Relaxed structures: CoNiSi4

One point defect at a time was put into CoNiSi4: Si-on-Ni antisite; Co-on-Ni antisite; N interstitial. The perfect cell has 24 atoms. Its lattice was held, and the atoms relaxed.

CoNiSi4 (Pmmn), relaxed in PBEsol (VASP):
{"group": "Pmmn", "origin": 2, "cell": {"a": 3.767, "b": 5.341, "c": 7.545}, "sites": [["Co", "2a", 0.25, 0.25, 0.3729], ["Ni", "2a", 0.25, 0.25, 0.8764], ["Si", "4e", 0.25, 0.0016, 0.1282], ["Si", "4e", 0.25, 0.5007, 0.6212]]}

A neutral Si-on-Ni antisite in CoNiSi4 (Pmmn), 24-atom cell, relaxed in PBEsol (VASP):
{"group": "Fmm2", "cell": {"a": 7.533, "b": 10.683, "c": 15.09}, "sites": [["Co", "4a", 0, 0, 0.3139], ["Co", "4a", 0, 0, 0.8123], ["Co", "8b", 0.25, 0.25, 0.187], ["Ni", "4a", 0, 0, 0.0616], ["Ni", "8b", 0.25, 0.25, 0.4377], ["Si", "4a", 0, 0, 0.5629], ["Si", "8c", 0, 0.1233, 0.9344], ["Si", "8c", 0, 0.1244, 0.1905], ["Si", "8c", 0, 0.1294, 0.4314], ["Si", "8c", 0, 0.1313, 0.6942], ["Si", "16e", 0.2381, 0.129, 0.0641], ["Si", "16e", 0.2499, 0.1238, 0.3107]]}

A neutral Co-on-Ni antisite in CoNiSi4 (Pmmn), 24-atom cell, relaxed in PBEsol (VASP):
{"group": "Fmm2", "cell": {"a": 7.533, "b": 10.683, "c": 15.09}, "sites": [["Co", "4a", 0, 0, 0.3125], ["Co", "4a", 0, 0, 0.5615], ["Co", "4a", 0, 0, 0.8144], ["Co", "8b", 0.25, 0.25, 0.1869], ["Ni", "4a", 0, 0, 0.0619], ["Ni", "8b", 0.25, 0.25, 0.4379], ["Si", "8c", 0, 0.1232, 0.4367], ["Si", "8c", 0, 0.1242, 0.6882], ["Si", "8c", 0, 0.1254, 0.9366], ["Si", "8c", 0, 0.1264, 0.1888], ["Si", "16e", 0.2473, 0.1244, 0.5643], ["Si", "16e", 0.25, 0.1239, 0.3106]]}

A neutral N interstitial in CoNiSi4 (Pmmn), 24-atom cell, relaxed in PBEsol (VASP):
25
Lattice="-3.7666 5.3413 0 -3.7666 -5.3413 0 3.7666 0 7.5448" pbc="T T T"
N -3.076 3.777 0.229
Si -1.95 -1.261 0.998
Ni -3.81 0.094 0.957
Ni -0.045 0.103 1.027
Si -5.677 1.445 0.998
Si -1.895 1.385 1.004
Si -5.519 -1.243 1.213
Co -1.887 -2.595 2.838
Si -3.728 -1.268 2.926
Si -0.027 -1.28 2.921
Si -3.777 1.434 2.874
Si 0.001 1.4 2.914
Co -1.859 2.713 2.878
Si -1.924 -3.947 4.693
Si -1.9 -1.267 4.708
Co -3.81 0.092 4.743
Si -1.916 1.378 4.723
Si -1.968 4.079 4.677
Co -0.04 0.052 4.764
Si -0.188 4.037 6.371
Si -0.039 -3.946 6.618
Ni -1.9 -2.66 6.589
Si -0.032 -1.271 6.606
Si -0.056 1.36 6.58
Ni -1.944 2.732 6.621
